Relaxed structures: Cd2Hg3Se2Te3

One point defect at a time was put into Cd2Hg3Se2Te3: Hg vacancy (site 3 of 3); F interstitial. The perfect cell has 30 atoms. Its lattice was held, and the atoms relaxed.

Cd2Hg3Se2Te3 (Cm), relaxed in PBE:
{"group": "Cm", "cell": {"a": 15.195, "b": 4.588, "c": 11.204, "beta": 119.69}, "sites": [["Cd", "2a", 0.0933, 0.5, 0.3992], ["Cd", "2a", 0.3091, 0.5, 0.1993], ["Hg", "2a", 0.0022, 0, 0.0163], ["Hg", "2a", 0.1909, 0, 0.7831], ["Hg", "2a", 0.4054, 0, 0.6024], ["Se", "2a", 0.0038, 0, 0.2607], ["Se", "2a", 0.0971, 0.5, 0.6423], ["Te", "2a", 0.2009, 0, 0.046], ["Te", "2a", 0.2976, 0.5, 0.4466], ["Te", "2a", 0.3999, 0, 0.8541]]}

A neutral Hg vacancy (site 3 of 3) in Cd2Hg3Se2Te3 (Cm), 30-atom cell, relaxed in PBE:
29
Lattice="7.5973 -6.8827 -0.0096 7.5973 6.8827 -0.0096 -5.5376 0 9.7396" pbc="T T T"
Te 8.311 -4.571 1.414
Te 8.311 4.571 1.414
Te 8.182 0 1.683
Hg 10.99 0 2.096
Hg 3.499 -2.164 2.176
Hg 3.499 2.164 2.176
Se 4.146 -4.566 3.467
Se 4.327 0 3.517
Se 4.146 4.566 3.467
Hg 6.857 -4.457 3.933
Hg 6.857 4.457 3.933
Te 7.567 -2.031 5.219
Te 7.567 2.031 5.219
Te -0.008 0 5.344
Cd 2.764 -4.568 5.826
Cd 2.87 0 5.757
Cd 2.764 4.568 5.826
Se 3.444 -2.282 7.2
Se 11.037 0 7.186
Se 3.444 2.282 7.2
Cd 6.127 -2.301 7.668
Cd 6.127 2.301 7.668
Cd -1.521 0 7.803
Te -0.715 -2.314 9.281
Te 6.824 0 9.271
Te -0.715 2.314 9.281
Hg 2.185 -2.148 9.627
Hg 9.682 0 9.559
Hg 2.185 2.148 9.627

A neutral F interstitial in Cd2Hg3Se2Te3 (Cm), 30-atom cell, relaxed in PBE:
31
Lattice="7.5973 -6.8827 -0.0096 7.5973 6.8827 -0.0096 -5.5376 0 9.7396" pbc="T T T"
Te 8.295 -4.654 1.397
Te 8.311 -0.087 1.478
Te 8.311 4.545 1.478
Hg 11.123 -0.089 2.049
Hg 3.526 -2.336 2.058
Hg 3.48 2.229 2.169
Se 4.111 -4.654 3.384
Se 4.148 -0.067 3.516
Se 4.148 4.525 3.516
Hg 6.768 -4.654 3.848
Hg 6.831 0.001 3.939
Hg 6.831 4.457 3.939
Te 7.613 -2.363 5.332
Te 0.015 -0.061 5.342
Te 7.725 2.229 5.449
Cd 3.093 -4.654 5.928
Cd 2.825 -0.028 5.877
Cd 2.825 4.486 5.877
F 5.314 -4.654 6.55
Se 3.466 2.229 7.238
Se 3.314 -2.258 7.27
Se 3.314 6.716 7.27
Cd 5.944 -2.633 7.66
Cd -1.653 0.208 7.669
Cd 6.105 2.229 7.821
Te -0.823 -2.24 9.205
Te 6.775 -0.185 9.195
Te -0.645 2.229 9.438
Hg 1.977 -2.34 9.627
Hg 9.574 -0.085 9.617
Hg 2.2 2.229 9.652
